Relaxed structures: NpH2

In NpH2, a fraction x of the Np atoms was replaced by Y. Every composition used one cell of 12 atoms with 4 of these sites, and the atoms and the lattice relaxed.

NpH2 (Fm-3m), spin-polarized, not the ground state, relaxed in vdW-DF2 (VASP):
{"group": "Fm-3m", "cell": {"a": 5.426}, "sites": [["H", "8c", 0.25, 0.25, 0.25], ["Np", "4a", 0, 0, 0]]}

NpH2 (Fm-3m), spin-polarized, not the ground state, relaxed in HSE06 (our DFT code) (doubtful: the cells may be in different spin or electronic states, so their differences needn't come from the stated change):
{"group": "Fm-3m", "cell": {"a": 5.192}, "sites": [["H", "8c", 0.25, 0.25, 0.25], ["Np", "4a", 0, 0, 0]]}

YNp3H8 (Pm-3m), spin-polarized, relaxed in LDA (our DFT code):
{"group": "Pm-3m", "cell": {"a": 5.113}, "sites": [["H", "8g", 0.2484, 0.2484, 0.2484], ["Np", "3c", 0, 0.5, 0.5], ["Y", "1a", 0, 0, 0]]}

YNp3H8 (Pm-3m), spin-polarized, relaxed in r2SCAN (our DFT code) (doubtful: the cells may be in different spin or electronic states, so their differences needn't come from the stated change):
{"group": "Pm-3m", "cell": {"a": 5.325}, "sites": [["H", "8g", 0.2468, 0.2468, 0.2468], ["Np", "3c", 0, 0.5, 0.5], ["Y", "1a", 0, 0, 0]]}

YNp3H8 (Pm-3m), spin-polarized, relaxed in HSE06 (our DFT code) (doubtful: the cells may be in different spin or electronic states, so their differences needn't come from the stated change):
{"group": "Pm-3m", "cell": {"a": 5.331}, "sites": [["H", "8g", 0.247, 0.247, 0.247], ["Np", "3c", 0, 0.5, 0.5], ["Y", "1a", 0, 0, 0]]}

YNpH4 (P4/mmm), spin-polarized, relaxed in PBEsol (our DFT code) (doubtful):
{"group": "P4/mmm", "cell": {"a": 3.634, "c": 5.215}, "sites": [["H", "4i", 0, 0.5, 0.2472], ["Np", "1d", 0.5, 0.5, 0.5], ["Y", "1a", 0, 0, 0]]}

YNpH4 (P4/mmm), spin-polarized, relaxed in LDA (our DFT code):
{"group": "P4/mmm", "cell": {"a": 3.597, "c": 5.19}, "sites": [["H", "4i", 0, 0.5, 0.2475], ["Np", "1d", 0.5, 0.5, 0.5], ["Y", "1a", 0, 0, 0]]}

YNpH4 (P4/mmm), spin-polarized, relaxed in vdW-DF2 (VASP):
{"group": "P4/mmm", "cell": {"a": 3.774, "c": 5.382}, "sites": [["H", "4i", 0, 0.5, 0.2411], ["Np", "1d", 0.5, 0.5, 0.5], ["Y", "1a", 0, 0, 0]]}

YNpH4 (P4/mmm), spin-polarized, relaxed in r2SCAN (our DFT code) (doubtful: the cells may be in different spin or electronic states, so their differences needn't come from the stated change):
{"group": "P4/mmm", "cell": {"a": 3.69, "c": 5.257}, "sites": [["H", "4i", 0, 0.5, 0.2462], ["Np", "1d", 0.5, 0.5, 0.5], ["Y", "1a", 0, 0, 0]]}

YNpH4 (P4/mmm), spin-polarized, relaxed in HSE06 (our DFT code) (doubtful: the cells may be in different spin or electronic states, so their differences needn't come from the stated change):
{"group": "P4/mmm", "cell": {"a": 3.662, "c": 5.218}, "sites": [["H", "4i", 0, 0.5, 0.2496], ["Np", "1d", 0.5, 0.5, 0.5], ["Y", "1a", 0, 0, 0]]}

Y3NpH8 (Pm-3m), spin-polarized, not the ground state, relaxed in LDA (our DFT code):
{"group": "Pm-3m", "cell": {"a": 5.121}, "sites": [["H", "8g", 0.2494, 0.2494, 0.2494], ["Np", "1b", 0.5, 0.5, 0.5], ["Y", "3d", 0, 0, 0.5]]}

Y3NpH8 (Pm-3m), spin-polarized, not the ground state, relaxed in r2SCAN (our DFT code) (doubtful: the cells may be in different spin or electronic states, so their differences needn't come from the stated change):
{"group": "Pm-3m", "cell": {"a": 5.215}, "sites": [["H", "8g", 0.249, 0.249, 0.249], ["Np", "1b", 0.5, 0.5, 0.5], ["Y", "3d", 0, 0, 0.5]]}

Y3NpH8 (Pm-3m), spin-polarized, not the ground state, relaxed in HSE06 (our DFT code) (doubtful: the cells may be in different spin or electronic states, so their differences needn't come from the stated change):
{"group": "Pm-3m", "cell": {"a": 5.189}, "sites": [["H", "8g", 0.2506, 0.2506, 0.2506], ["Np", "1b", 0.5, 0.5, 0.5], ["Y", "3d", 0, 0, 0.5]]}

YH2 (Fm-3m), relaxed in vdW-DF2 (VASP):
{"group": "Fm-3m", "cell": {"a": 5.282}, "sites": [["H", "8c", 0.25, 0.25, 0.25], ["Y", "4a", 0, 0, 0]]}

YH2 (Fm-3m), relaxed in HSE06 (our DFT code):
{"group": "Fm-3m", "cell": {"a": 5.191}, "sites": [["H", "8c", 0.25, 0.25, 0.25], ["Y", "4a", 0, 0, 0]]}
